Hf3Mo3Sn2 (R32)

The starting structure is that of Ta3Sn (Pm-3n), with Ta replaced by equal parts of Hf and Mo in one ordered arrangement.

How was it computed?
The geometry is from r2SCAN (VASP, 450 eV cutoff) under symmetry constraints. Values from PBEsol (Quantum ESPRESSO) and the machine-learned potential SevenNet-l3i5 follow a separate relaxation.

Computing times, on virtual CPUs of a shared Intel Xeon server
Method | k-points | One run
r2SCAN (VASP) | 7×7×7 | not given
r2SCAN (GPAW) | 7×7×7 | 3.1 min on 8 CPUs
PBEsol (Quantum ESPRESSO) | 7×7×7 | not given
MS2 (VASP) | 7×7×7 | not given
SevenNet-l3i5 | n/a | under 1 s on 1 CPU
One run is the wall time to compute the 8-atom cell from scratch, at fixed geometry with those k-points, plus any analysis of its bands, orbitals and charges, which differs between methods.

The density of states is a broadened average over interpolated bands, and can be 20% or more from the value at the Fermi level itself.

Where are the atoms?
The crystal is trigonal (R32). Its primitive cell in JSON:
{"lattice_angstrom": [[0.0574, -3.7393, 3.7757], [-5.3142, -0.0092, 0.0], [0.0574, -3.7393, -3.7757]], "species": ["Mo", "Mo", "Mo", "Sn", "Sn", "Hf", "Hf", "Hf"], "fractional": [[0.7562, 0.5, 0.2438], [0.5, 0.2438, 0.7562], [0.2438, 0.7562, 0.5], [0.2559, 0.2559, 0.2559], [0.7441, 0.7441, 0.7441], [0.7425, 0.0, 0.2575], [0.0, 0.2575, 0.7425], [0.2575, 0.7425, 0.0]]}

What does the calculation predict?
Property | Method and value
Formation energy (eV/atom) | r2SCAN gives −0.149, PBEsol gives −0.161, SevenNet-l3i5 gives −0.220
Volume per atom (Å³) | r2SCAN gives 18.76, PBEsol gives 18.35, SevenNet-l3i5 gives 18.91
Bulk modulus (GPa) | SevenNet-l3i5 gives 146
Density of states at E_F (states/eV per atom) | r2SCAN gives 0.91, PBEsol gives 0.98

It has no band gap in r2SCAN, and the states at the Fermi level are mainly Mo d and Hf d.

What is known of its stability?
At 0 K, SevenNet-l3i5 finds no imaginary vibration in a supercell of 64 atoms.